Relaxed structures: Nb2Cr3Mo

Biaxial strain was applied to Nb2Cr3Mo in the (0001) plane. Positive strain is tensile. Indices refer to the conventional cell of the ordered crystal (R-3m). On the cubic axes of the simpler crystal in which Mo and Cr aren't told apart, (0001) is of the type {111}. The atoms and the rest of the lattice relaxed, so that the only stress is the imposed one.

Nb2Cr3Mo (R-3m), relaxed in r2SCAN+SOC:
{"group": "R-3m", "cell": {"a": 4.961, "c": 12.35}, "sites": [["Cr", "9e", 0, 0.5, 0], ["Mo", "3b", 0, 0, 0.5], ["Nb", "6c", 0, 0, 0.1228]]}

Nb2Cr3Mo (R-3m), -1% biaxial strain in the (0001) plane, relaxed in r2SCAN:
{"group": "R-3m", "cell": {"a": 4.911, "c": 12.496}, "sites": [["Cr", "9e", 0, 0.5, 0], ["Mo", "3b", 0, 0, 0.5], ["Nb", "6c", 0, 0, 0.1224]]}

Nb2Cr3Mo (R-3m), -1% biaxial strain in the (0001) plane, relaxed in PBEsol:
{"group": "R-3m", "cell": {"a": 4.886, "c": 12.385}, "sites": [["Cr", "9d", 0, 0.5, 0.5], ["Mo", "3a", 0, 0, 0], ["Nb", "6c", 0, 0, 0.3774]]}

Nb2Cr3Mo (R-3m), -1% biaxial strain in the (0001) plane, relaxed in r2SCAN+SOC:
{"group": "R-3m", "cell": {"a": 4.911, "c": 12.494}, "sites": [["Cr", "9e", 0, 0.5, 0], ["Mo", "3b", 0, 0, 0.5], ["Nb", "6c", 0, 0, 0.1225]]}

Nb2Cr3Mo (R-3m), -1% biaxial strain in the (0001) plane, relaxed in HSE06:
{"group": "R-3m", "cell": {"a": 4.855, "c": 12.571}, "sites": [["Cr", "9e", 0, 0.5, 0], ["Mo", "3b", 0, 0, 0.5], ["Nb", "6c", 0, 0, 0.1219]]}

Nb2Cr3Mo (R-3m), -0.5% biaxial strain in the (0001) plane, relaxed in r2SCAN:
{"group": "R-3m", "cell": {"a": 4.936, "c": 12.425}, "sites": [["Cr", "9e", 0, 0.5, 0], ["Mo", "3b", 0, 0, 0.5], ["Nb", "6c", 0, 0, 0.1226]]}

Nb2Cr3Mo (R-3m), -0.5% biaxial strain in the (0001) plane, relaxed in PBEsol:
{"group": "R-3m", "cell": {"a": 4.91, "c": 12.31}, "sites": [["Cr", "9e", 0, 0.5, 0], ["Mo", "3b", 0, 0, 0.5], ["Nb", "6c", 0, 0, 0.1228]]}

Nb2Cr3Mo (R-3m), -0.5% biaxial strain in the (0001) plane, relaxed in r2SCAN+SOC:
{"group": "R-3m", "cell": {"a": 4.936, "c": 12.422}, "sites": [["Cr", "9e", 0, 0.5, 0], ["Mo", "3b", 0, 0, 0.5], ["Nb", "6c", 0, 0, 0.1226]]}

Nb2Cr3Mo (R-3m), -0.5% biaxial strain in the (0001) plane, relaxed in HSE06:
{"group": "R-3m", "cell": {"a": 4.88, "c": 12.503}, "sites": [["Cr", "9d", 0, 0.5, 0.5], ["Mo", "3a", 0, 0, 0], ["Nb", "6c", 0, 0, 0.3778]]}

Nb2Cr3Mo (R-3m), +0.5% biaxial strain in the (0001) plane, relaxed in r2SCAN:
{"group": "R-3m", "cell": {"a": 4.985, "c": 12.279}, "sites": [["Cr", "9d", 0, 0.5, 0.5], ["Mo", "3a", 0, 0, 0], ["Nb", "6c", 0, 0, 0.377]]}

Nb2Cr3Mo (R-3m), +0.5% biaxial strain in the (0001) plane, relaxed in PBEsol:
{"group": "R-3m", "cell": {"a": 4.96, "c": 12.159}, "sites": [["Cr", "9e", 0, 0.5, 0], ["Mo", "3b", 0, 0, 0.5], ["Nb", "6c", 0, 0, 0.1231]]}

Nb2Cr3Mo (R-3m), +0.5% biaxial strain in the (0001) plane, relaxed in r2SCAN+SOC:
{"group": "R-3m", "cell": {"a": 4.986, "c": 12.276}, "sites": [["Cr", "9e", 0, 0.5, 0], ["Mo", "3b", 0, 0, 0.5], ["Nb", "6c", 0, 0, 0.123]]}

Nb2Cr3Mo (R-3m), +0.5% biaxial strain in the (0001) plane, relaxed in HSE06:
{"group": "R-3m", "cell": {"a": 4.929, "c": 12.365}, "sites": [["Cr", "9d", 0, 0.5, 0.5], ["Mo", "3a", 0, 0, 0], ["Nb", "6c", 0, 0, 0.3772]]}

Nb2Cr3Mo (R-3m), +1% biaxial strain in the (0001) plane, relaxed in r2SCAN:
{"group": "R-3m", "cell": {"a": 5.01, "c": 12.204}, "sites": [["Cr", "9e", 0, 0.5, 0], ["Mo", "3b", 0, 0, 0.5], ["Nb", "6c", 0, 0, 0.1232]]}

Nb2Cr3Mo (R-3m), +1% biaxial strain in the (0001) plane, relaxed in PBEsol:
{"group": "R-3m", "cell": {"a": 4.984, "c": 12.083}, "sites": [["Cr", "9e", 0, 0.5, 0], ["Mo", "3b", 0, 0, 0.5], ["Nb", "6c", 0, 0, 0.1234]]}

Nb2Cr3Mo (R-3m), +1% biaxial strain in the (0001) plane, relaxed in r2SCAN+SOC:
{"group": "R-3m", "cell": {"a": 5.011, "c": 12.202}, "sites": [["Cr", "9e", 0, 0.5, 0], ["Mo", "3b", 0, 0, 0.5], ["Nb", "6c", 0, 0, 0.1233]]}

Nb2Cr3Mo (R-3m), +1% biaxial strain in the (0001) plane, relaxed in HSE06:
{"group": "R-3m", "cell": {"a": 4.954, "c": 12.297}, "sites": [["Cr", "9d", 0, 0.5, 0.5], ["Mo", "3a", 0, 0, 0], ["Nb", "6c", 0, 0, 0.377]]}

Nb2Cr3Mo (R-3m), +1% biaxial strain in the (0001) plane, other dimensions held, relaxed in r2SCAN:
{"group": "R-3m", "cell": {"a": 5.01, "c": 12.353}, "sites": [["Cr", "9d", 0, 0.5, 0.5], ["Mo", "3a", 0, 0, 0], ["Nb", "6c", 0, 0, 0.377]]}

Nb2Cr3Mo (R-3m), +1% biaxial strain in the (0001) plane, other dimensions held, relaxed in PBEsol:
{"group": "R-3m", "cell": {"a": 4.984, "c": 12.235}, "sites": [["Cr", "9d", 0, 0.5, 0.5], ["Mo", "3a", 0, 0, 0], ["Nb", "6c", 0, 0, 0.3769]]}

Nb2Cr3Mo (R-3m), +1% biaxial strain in the (0001) plane, other dimensions held, relaxed in r2SCAN+SOC:
{"group": "R-3m", "cell": {"a": 5.011, "c": 12.35}, "sites": [["Cr", "9e", 0, 0.5, 0], ["Mo", "3b", 0, 0, 0.5], ["Nb", "6c", 0, 0, 0.123]]}

Nb2Cr3Mo (R-3m), +1% biaxial strain in the (0001) plane, other dimensions held, relaxed in HSE06:
{"group": "R-3m", "cell": {"a": 4.954, "c": 12.434}, "sites": [["Cr", "9d", 0, 0.5, 0.5], ["Mo", "3a", 0, 0, 0], ["Nb", "6c", 0, 0, 0.3773]]}
